Crystal record: MgZnSe2 (P-421m)

MgZnSe2 was modelled from MgSe (P42/mnm) by making a 2 + 2 superlattice of Mg and Zn (001) planes.

Structure relaxed by HSE06 in the program VASP. Relaxed separately: r2SCAN (VASP) and the machine-learned potential MACE-MPA-0+D3(BJ).

Computing times, on virtual CPUs of a shared Intel Xeon server
Method | k-points | One run
HSE06 (VASP) | 2×2×2 | not given
r2SCAN (VASP) | 4×4×3 | not given
GLLB-SC (GPAW) | 4×4×3 | 3.4 min on 2 CPUs
HSE12 (VASP) | 2×2×2 | not given
MACE-MPA-0+D3(BJ) | n/a | under 1 s on 1 CPU
One run is the wall time to compute the 16-atom cell from scratch, at fixed geometry with those k-points, plus any analysis of its bands, orbitals and charges, which differs between methods. Semilocal runs correct the energies, forces and stresses of HSE06 (VASP) for a coarse k-mesh, and a single run's time leaves them out.

The HSE06 k-mesh is coarse, which can put its gap about 0.05 eV off.

The crystal is tetragonal (P-421m). Its primitive cell in POSCAR format:
MgZnSe2
1.0
7.0457 0 0
0 7.0457 0
0 0 8.3298
Zn Mg Se
4 4 8
Direct
0.8271 0.8271 0.0055
0.1729 0.1729 0.0055
0.6729 0.3271 0.2445
0.3271 0.6729 0.2445
0.827 0.827 0.4955
0.173 0.173 0.4955
0.673 0.327 0.7545
0.327 0.673 0.7545
0.8176 0.1824 0.0072
0.8062 0.1938 0.4927
0.1824 0.8176 0.0072
0.1938 0.8062 0.4927
0.3176 0.3176 0.2428
0.3062 0.3062 0.7573
0.6824 0.6824 0.2428
0.6938 0.6938 0.7573

Property | HSE06 | r2SCAN | MACE-MPA-0+D3(BJ)
Band gap (eV) | 3.06 | 2.65 | n/a
Formation energy (eV/atom) | −1.103 | −1.110 | −0.909
Volume per atom (Å³) | 25.84 | 25.55 | 25.56
Harmonic-mean electron mass (m_e) | 0.186 | 0.190 | n/a

In HSE06 the conduction edge is mainly Se s and Zn s. Local-orbital WC in the program GPAW disagrees on the band gap, giving 1.82 eV.

At 0 K, MACE-MPA-0+D3(BJ) finds a vibration that is very soft or unstable.